Relaxed structures: Ti2VMo5N4

One point defect at a time was put into Ti2VMo5N4: N vacancy (next to 5 Mo and 1 V); Ti vacancy (site 2 of 2); N interstitial. The perfect cell has 24 atoms. Its lattice was held, and the atoms relaxed.

Ti2VMo5N4 (Pmm2), relaxed in r2SCAN:
{"group": "Pmm2", "cell": {"a": 4.192, "b": 4.236, "c": 7.955}, "sites": [["Mo", "1a", 0, 0, 0.0214], ["Mo", "1b", 0, 0.5, 0.7256], ["Mo", "1c", 0.5, 0, 0.7594], ["Mo", "1d", 0.5, 0.5, 0.512], ["Mo", "1d", 0.5, 0.5, 0.9881], ["N", "1a", 0, 0, 0.7539], ["N", "1b", 0, 0.5, 0.9905], ["N", "1c", 0.5, 0, 0.4998], ["N", "1d", 0.5, 0.5, 0.2514], ["Ti", "1b", 0, 0.5, 0.2523], ["Ti", "1c", 0.5, 0, 0.2429], ["V", "1a", 0, 0, 0.5026]]}

Ti2VMo5N4 (Pmm2), relaxed in PBEsol:
{"group": "Pmm2", "cell": {"a": 4.16, "b": 4.2, "c": 7.949}, "sites": [["Mo", "1a", 0, 0, 0.0145], ["Mo", "1b", 0, 0.5, 0.7298], ["Mo", "1c", 0.5, 0, 0.7582], ["Mo", "1d", 0.5, 0.5, 0.509], ["Mo", "1d", 0.5, 0.5, 0.9919], ["N", "1a", 0, 0, 0.7516], ["N", "1b", 0, 0.5, 0.9924], ["N", "1c", 0.5, 0, 0.5004], ["N", "1d", 0.5, 0.5, 0.2511], ["Ti", "1b", 0, 0.5, 0.2515], ["Ti", "1c", 0.5, 0, 0.2457], ["V", "1a", 0, 0, 0.5039]]}

A neutral N vacancy (next to 5 Mo and 1 V) in Ti2VMo5N4 (Pmm2), 24-atom cell, relaxed in r2SCAN:
23
Lattice="-4.2356 4.1917 0 4.2356 4.1917 0 0 -4.1917 -7.9547" pbc="T T T"
N -2.131 2.096 -7.921
N 2.131 2.096 -7.921
Mo -2.118 0 -7.813
Mo 2.118 0 -7.813
Mo 0 -2.096 -7.726
Mo 0 0.01 -6.047
N 0 2.096 -5.983
Mo 0 4.181 -6.047
Mo -2.136 2.096 -5.831
Mo 2.136 2.096 -5.831
V 0 -2.096 -4.208
Mo -2.118 0 -4.099
Mo 2.118 0 -4.099
N 0 -0.035 -3.989
V 0 2.096 -3.972
N 0 4.227 -3.989
Ti 0 0.001 -1.951
Ti -2.118 2.096 -2.025
Ti 2.118 2.096 -2.025
N -2.118 4.192 -1.984
Ti 0 4.19 -1.951
N 2.118 4.192 -1.984
Mo 0 6.288 -0.176

A neutral N vacancy (next to 5 Mo and 1 V) in Ti2VMo5N4 (Pmm2), 24-atom cell, relaxed in PBEsol:
23
Lattice="-4.2004 4.1595 0 4.2004 4.1595 0 0 -4.1595 -7.9485" pbc="T T T"
N -2.113 2.08 -7.911
N 2.113 2.08 -7.911
Mo -2.1 0 -7.837
Mo 2.1 0 -7.837
Mo 0 -2.08 -7.737
Mo 0 0.004 -6.033
N 0 2.08 -5.978
Mo 0 4.155 -6.033
Mo -2.117 2.08 -5.84
Mo 2.117 2.08 -5.84
V 0 -2.08 -4.184
Mo -2.1 0 -4.068
Mo 2.1 0 -4.068
N 0 -0.03 -3.992
V 0 2.08 -3.996
N 0 4.19 -3.992
Ti 0 0.004 -1.964
Ti -2.1 2.08 -2.009
Ti 2.1 2.08 -2.009
N -2.1 4.16 -1.982
Ti 0 4.156 -1.964
N 2.1 4.16 -1.982
Mo 0 6.239 -0.141

A neutral Ti vacancy (site 2 of 2) in Ti2VMo5N4 (Pmm2), 24-atom cell, relaxed in r2SCAN:
23
Lattice="-4.2356 4.1917 0 4.2356 4.1917 0 0 -4.1917 -7.9547" pbc="T T T"
Mo -2.118 -0.022 -7.938
Mo 2.118 0.022 -7.938
N -2.118 2.096 -7.918
Mo 0 0 -6.048
Mo 0 4.192 -6.048
N -0.003 -2.096 -5.942
N 0.003 2.096 -5.942
Mo -2.118 2.096 -5.828
Mo 2.118 2.096 -5.819
Mo -2.118 0.019 -4.026
N 0 0 -3.975
Mo 2.118 -0.019 -4.026
V 0.055 2.096 -4.024
V 4.181 2.096 -4.024
N 0 4.192 -3.975
Ti 2.118 2.096 -2.015
N -2.118 4.218 -1.989
N 2.118 4.166 -1.989
Ti 0 0 -1.945
Ti 0 4.192 -1.945
N -2.118 2.096 -0.012
Mo -0.045 2.096 -0.045
Mo 0.045 6.288 -0.045

A neutral Ti vacancy (site 2 of 2) in Ti2VMo5N4 (Pmm2), 24-atom cell, relaxed in PBEsol:
23
Lattice="-4.2004 4.1595 0 4.2004 4.1595 0 0 -4.1595 -7.9485" pbc="T T T"
Mo -2.1 -0.017 -7.94
Mo 2.1 0.017 -7.94
N -2.1 2.08 -7.919
Mo 0 0 -6.033
Mo 0 4.16 -6.033
N -0.003 -2.08 -5.924
N 0.003 2.08 -5.924
Mo 2.1 2.08 -5.855
Mo -2.1 2.08 -5.85
Mo -2.1 0.02 -4.002
N 0 0 -3.978
V 0.051 2.08 -4.017
V 4.149 2.08 -4.017
Mo -2.1 4.139 -4.002
N 0 4.16 -3.978
Ti 0 0 -1.963
Ti 2.1 2.08 -2.005
N 2.1 4.149 -1.983
N -2.1 4.171 -1.983
Ti 0 4.16 -1.963
N -2.1 2.08 -0.04
Mo -0.046 2.08 -0.015
Mo 0.046 6.239 -0.015

A neutral N interstitial in Ti2VMo5N4 (Pmm2), 24-atom cell, relaxed in r2SCAN:
25
Lattice="-4.2356 4.1917 0 4.2356 4.1917 0 0 -4.1917 -7.9547" pbc="T T T"
N -2.123 2.096 -7.895
N 2.123 2.096 -7.895
Mo -2.118 0 -7.844
Mo 2.118 0 -7.844
Mo 0 -0.008 -6.058
Mo 0 4.2 -6.058
N 0 -2.096 -6.014
N 0 2.096 -5.907
Mo -2.115 2.096 -5.79
Mo 2.115 2.096 -5.79
Mo -2.118 0 -4.091
Mo 2.118 0 -4.091
V 0 -2.096 -3.998
N 0 0.002 -4.008
V 0 2.096 -3.97
N 0 4.189 -4.008
N 0 6.288 -2.053
Ti 0 -0.01 -1.984
Ti -2.126 2.096 -2.009
Ti 2.126 2.096 -2.009
N -2.118 4.192 -1.996
Ti 0 4.201 -1.984
N 2.118 4.192 -1.996
Mo 0 2.096 -0.166
Mo 0 6.288 -0.014

A neutral N interstitial in Ti2VMo5N4 (Pmm2), 24-atom cell, relaxed in PBEsol:
25
Lattice="-4.2004 4.1595 0 4.2004 4.1595 0 0 -4.1595 -7.9485" pbc="T T T"
Mo -2.1 0 -7.862
Mo 2.1 0 -7.862
N -2.105 2.08 -7.887
N 2.105 2.08 -7.887
N 0 -2.08 -5.996
Mo 0 -0.007 -6.043
Mo 0 4.167 -6.043
N 0 2.08 -5.914
Mo -2.098 2.08 -5.802
Mo 2.098 2.08 -5.802
Mo -2.1 0 -4.065
Mo 2.1 0 -4.065
V 0 -2.08 -3.996
N 0 0.007 -4.008
V 0 2.08 -3.994
N 0 4.153 -4.008
N 0 6.239 -2.051
Ti 0 -0.015 -1.999
Ti -2.122 2.08 -1.991
Ti 2.122 2.08 -1.991
N -2.1 4.16 -1.994
Ti 0 4.174 -1.999
N 2.1 4.16 -1.994
Mo 0 2.08 -0.124
Mo 0 6.239 -0.014
